Relaxed structures: MgB2

In MgB2, a fraction x of the Mg atoms was replaced by Sc. Every composition used one cell of 6 atoms with 2 of these sites, and the atoms and the lattice relaxed.

MgB2 (Cmmm), relaxed in LDA (GPAW):
{"group": "Cmmm", "cell": {"a": 3.035, "b": 5.258, "c": 3.452}, "sites": [["B", "4j", 0, 0.3334, 0.5], ["Mg", "2a", 0, 0, 0]]}

MgB2 (Cmmm), relaxed in r2SCAN (VASP):
{"group": "Cmmm", "cell": {"a": 3.067, "b": 5.313, "c": 3.503}, "sites": [["B", "4j", 0, 0.3336, 0.5], ["Mg", "2a", 0, 0, 0]]}

MgB2 (Cmmm), relaxed in optB88-vdW (CP2K):
{"group": "Cmmm", "cell": {"a": 3.088, "b": 5.35, "c": 3.536}, "sites": [["B", "4j", 0, 0.3333, 0.5], ["Mg", "2a", 0, 0, 0]]}

MgScB4 (Immm), relaxed in LDA (GPAW):
{"group": "Immm", "cell": {"a": 3.074, "b": 5.263, "c": 6.977}, "sites": [["B", "8l", 0, 0.3299, 0.2558], ["Mg", "2c", 0, 0, 0.5], ["Sc", "2a", 0, 0, 0]]}

MgScB4 (Immm), relaxed in r2SCAN (VASP):
{"group": "Immm", "cell": {"a": 3.115, "b": 5.346, "c": 7.097}, "sites": [["B", "8l", 0, 0.3302, 0.255], ["Mg", "2c", 0, 0, 0.5], ["Sc", "2a", 0, 0, 0]]}

MgScB4 (Immm), relaxed in optB88-vdW (CP2K):
{"group": "Immm", "cell": {"a": 3.117, "b": 5.346, "c": 7.142}, "sites": [["B", "8l", 0, 0.3297, 0.2557], ["Mg", "2c", 0, 0, 0.5], ["Sc", "2a", 0, 0, 0]]}

ScB2 (Cmmm), relaxed in PBE (VASP):
{"group": "Cmmm", "cell": {"a": 3.144, "b": 5.447, "c": 3.527}, "sites": [["B", "4j", 0, 0.3333, 0.5], ["Sc", "2a", 0, 0, 0]]}
